Relaxed structures: In3Al4P4As3

Hydrostatic pressure was applied to In3Al4P4As3. The atoms and the lattice relaxed at each pressure.

In3Al4P4As3 (R3m), relaxed in HSE06 (VASP):
{"group": "R3m", "cell": {"a": 4.05, "c": 69.907}, "sites": [["Al", "3a", 0, 0, 0.0024], ["Al", "3a", 0, 0, 0.1429], ["Al", "3a", 0, 0, 0.7132], ["Al", "3a", 0, 0, 0.8537], ["As", "3a", 0, 0, 0.6075], ["As", "3a", 0, 0, 0.7481], ["As", "3a", 0, 0, 0.8886], ["In", "3a", 0, 0, 0.289], ["In", "3a", 0, 0, 0.4296], ["In", "3a", 0, 0, 0.5701], ["P", "3a", 0, 0, 0.0364], ["P", "3a", 0, 0, 0.1769], ["P", "3a", 0, 0, 0.3256], ["P", "3a", 0, 0, 0.4661]]}

In3Al4P4As3 (R3m), at 1.5 GPa, relaxed in HSE06 (VASP):
{"group": "R3m", "cell": {"a": 4.023, "c": 69.484}, "sites": [["Al", "3a", 0, 0, 0.1464], ["Al", "3a", 0, 0, 0.2869], ["Al", "3a", 0, 0, 0.8571], ["Al", "3a", 0, 0, 0.9976], ["As", "3a", 0, 0, 0.1114], ["As", "3a", 0, 0, 0.252], ["As", "3a", 0, 0, 0.3925], ["In", "3a", 0, 0, 0.4299], ["In", "3a", 0, 0, 0.5704], ["In", "3a", 0, 0, 0.7109], ["P", "3a", 0, 0, 0.5339], ["P", "3a", 0, 0, 0.6744], ["P", "3a", 0, 0, 0.8231], ["P", "3a", 0, 0, 0.9636]]}

In3Al4P4As3 (R3m), at 1.5 GPa, relaxed in PBEsol (VASP):
{"group": "R3m", "cell": {"a": 4.017, "c": 69.368}, "sites": [["Al", "3a", 0, 0, 0.1465], ["Al", "3a", 0, 0, 0.2869], ["Al", "3a", 0, 0, 0.8572], ["Al", "3a", 0, 0, 0.9977], ["As", "3a", 0, 0, 0.1115], ["As", "3a", 0, 0, 0.252], ["As", "3a", 0, 0, 0.3925], ["In", "3a", 0, 0, 0.4298], ["In", "3a", 0, 0, 0.5703], ["In", "3a", 0, 0, 0.7108], ["P", "3a", 0, 0, 0.5338], ["P", "3a", 0, 0, 0.6743], ["P", "3a", 0, 0, 0.8231], ["P", "3a", 0, 0, 0.9636]]}

In3Al4P4As3 (R3m), at 1.5 GPa, relaxed in r2SCAN (VASP):
{"group": "R3m", "cell": {"a": 4.023, "c": 69.57}, "sites": [["Al", "3a", 0, 0, 0.1464], ["Al", "3a", 0, 0, 0.2869], ["Al", "3a", 0, 0, 0.8571], ["Al", "3a", 0, 0, 0.9976], ["As", "3a", 0, 0, 0.1115], ["As", "3a", 0, 0, 0.252], ["As", "3a", 0, 0, 0.3926], ["In", "3a", 0, 0, 0.4298], ["In", "3a", 0, 0, 0.5703], ["In", "3a", 0, 0, 0.7108], ["P", "3a", 0, 0, 0.5338], ["P", "3a", 0, 0, 0.6743], ["P", "3a", 0, 0, 0.8231], ["P", "3a", 0, 0, 0.9636]]}

In3Al4P4As3 (R3m), at 3 GPa, relaxed in HSE06 (VASP):
{"group": "R3m", "cell": {"a": 3.998, "c": 69.098}, "sites": [["Al", "3a", 0, 0, 0.1464], ["Al", "3a", 0, 0, 0.2869], ["Al", "3a", 0, 0, 0.8571], ["Al", "3a", 0, 0, 0.9976], ["As", "3a", 0, 0, 0.1115], ["As", "3a", 0, 0, 0.252], ["As", "3a", 0, 0, 0.3926], ["In", "3a", 0, 0, 0.4298], ["In", "3a", 0, 0, 0.5703], ["In", "3a", 0, 0, 0.7108], ["P", "3a", 0, 0, 0.5338], ["P", "3a", 0, 0, 0.6743], ["P", "3a", 0, 0, 0.8231], ["P", "3a", 0, 0, 0.9636]]}

In3Al4P4As3 (R3m), at 3 GPa, relaxed in PBEsol (VASP):
{"group": "R3m", "cell": {"a": 3.992, "c": 68.964}, "sites": [["Al", "3a", 0, 0, 0.1465], ["Al", "3a", 0, 0, 0.287], ["Al", "3a", 0, 0, 0.8572], ["Al", "3a", 0, 0, 0.9977], ["As", "3a", 0, 0, 0.1116], ["As", "3a", 0, 0, 0.252], ["As", "3a", 0, 0, 0.3925], ["In", "3a", 0, 0, 0.4298], ["In", "3a", 0, 0, 0.5702], ["In", "3a", 0, 0, 0.7107], ["P", "3a", 0, 0, 0.5338], ["P", "3a", 0, 0, 0.6742], ["P", "3a", 0, 0, 0.8231], ["P", "3a", 0, 0, 0.9636]]}

In3Al4P4As3 (R3m), at 3 GPa, relaxed in r2SCAN (VASP):
{"group": "R3m", "cell": {"a": 3.998, "c": 69.187}, "sites": [["Al", "3a", 0, 0, 0.1464], ["Al", "3a", 0, 0, 0.2869], ["Al", "3a", 0, 0, 0.8571], ["Al", "3a", 0, 0, 0.9976], ["As", "3a", 0, 0, 0.1116], ["As", "3a", 0, 0, 0.2521], ["As", "3a", 0, 0, 0.3926], ["In", "3a", 0, 0, 0.4298], ["In", "3a", 0, 0, 0.5703], ["In", "3a", 0, 0, 0.7108], ["P", "3a", 0, 0, 0.5338], ["P", "3a", 0, 0, 0.6743], ["P", "3a", 0, 0, 0.8232], ["P", "3a", 0, 0, 0.9636]]}

In3Al4P4As3 (R3m), at 4.5 GPa, relaxed in HSE06 (VASP):
{"group": "R3m", "cell": {"a": 3.975, "c": 68.74}, "sites": [["Al", "3a", 0, 0, 0.1465], ["Al", "3a", 0, 0, 0.2869], ["Al", "3a", 0, 0, 0.8571], ["Al", "3a", 0, 0, 0.9976], ["As", "3a", 0, 0, 0.1116], ["As", "3a", 0, 0, 0.2521], ["As", "3a", 0, 0, 0.3926], ["In", "3a", 0, 0, 0.4298], ["In", "3a", 0, 0, 0.5702], ["In", "3a", 0, 0, 0.7107], ["P", "3a", 0, 0, 0.5338], ["P", "3a", 0, 0, 0.6743], ["P", "3a", 0, 0, 0.8231], ["P", "3a", 0, 0, 0.9636]]}

In3Al4P4As3 (R3m), at 4.5 GPa, relaxed in PBEsol (VASP):
{"group": "R3m", "cell": {"a": 3.968, "c": 68.59}, "sites": [["Al", "3a", 0, 0, 0.1466], ["Al", "3a", 0, 0, 0.287], ["Al", "3a", 0, 0, 0.8572], ["Al", "3a", 0, 0, 0.9977], ["As", "3a", 0, 0, 0.1116], ["As", "3a", 0, 0, 0.2521], ["As", "3a", 0, 0, 0.3926], ["In", "3a", 0, 0, 0.4298], ["In", "3a", 0, 0, 0.5702], ["In", "3a", 0, 0, 0.7106], ["P", "3a", 0, 0, 0.5338], ["P", "3a", 0, 0, 0.6742], ["P", "3a", 0, 0, 0.8232], ["P", "3a", 0, 0, 0.9636]]}

In3Al4P4As3 (R3m), at 4.5 GPa, relaxed in r2SCAN (VASP):
{"group": "R3m", "cell": {"a": 3.975, "c": 68.829}, "sites": [["Al", "3a", 0, 0, 0.1465], ["Al", "3a", 0, 0, 0.2869], ["Al", "3a", 0, 0, 0.8571], ["Al", "3a", 0, 0, 0.9976], ["As", "3a", 0, 0, 0.1117], ["As", "3a", 0, 0, 0.2521], ["As", "3a", 0, 0, 0.3926], ["In", "3a", 0, 0, 0.4298], ["In", "3a", 0, 0, 0.5702], ["In", "3a", 0, 0, 0.7107], ["P", "3a", 0, 0, 0.5338], ["P", "3a", 0, 0, 0.6742], ["P", "3a", 0, 0, 0.8232], ["P", "3a", 0, 0, 0.9636]]}

In3Al4P4As3 (R3m), at 6 GPa, relaxed in HSE06 (VASP):
{"group": "R3m", "cell": {"a": 3.954, "c": 68.406}, "sites": [["Al", "3a", 0, 0, 0.1465], ["Al", "3a", 0, 0, 0.287], ["Al", "3a", 0, 0, 0.8572], ["Al", "3a", 0, 0, 0.9976], ["As", "3a", 0, 0, 0.1117], ["As", "3a", 0, 0, 0.2521], ["As", "3a", 0, 0, 0.3926], ["In", "3a", 0, 0, 0.4298], ["In", "3a", 0, 0, 0.5702], ["In", "3a", 0, 0, 0.7107], ["P", "3a", 0, 0, 0.5338], ["P", "3a", 0, 0, 0.6742], ["P", "3a", 0, 0, 0.8231], ["P", "3a", 0, 0, 0.9636]]}

In3Al4P4As3 (R3m), at 6 GPa, relaxed in PBEsol (VASP):
{"group": "R3m", "cell": {"a": 3.946, "c": 68.244}, "sites": [["Al", "3a", 0, 0, 0.0023], ["Al", "3a", 0, 0, 0.1427], ["Al", "3a", 0, 0, 0.7129], ["Al", "3a", 0, 0, 0.8533], ["As", "3a", 0, 0, 0.6074], ["As", "3a", 0, 0, 0.7479], ["As", "3a", 0, 0, 0.8883], ["In", "3a", 0, 0, 0.2894], ["In", "3a", 0, 0, 0.4299], ["In", "3a", 0, 0, 0.5703], ["P", "3a", 0, 0, 0.0364], ["P", "3a", 0, 0, 0.1768], ["P", "3a", 0, 0, 0.3259], ["P", "3a", 0, 0, 0.4663]]}

In3Al4P4As3 (R3m), at 6 GPa, relaxed in r2SCAN (VASP):
{"group": "R3m", "cell": {"a": 3.954, "c": 68.498}, "sites": [["Al", "3a", 0, 0, 0.1465], ["Al", "3a", 0, 0, 0.287], ["Al", "3a", 0, 0, 0.8572], ["Al", "3a", 0, 0, 0.9976], ["As", "3a", 0, 0, 0.1117], ["As", "3a", 0, 0, 0.2522], ["As", "3a", 0, 0, 0.3926], ["In", "3a", 0, 0, 0.4298], ["In", "3a", 0, 0, 0.5702], ["In", "3a", 0, 0, 0.7106], ["P", "3a", 0, 0, 0.5337], ["P", "3a", 0, 0, 0.6742], ["P", "3a", 0, 0, 0.8232], ["P", "3a", 0, 0, 0.9636]]}
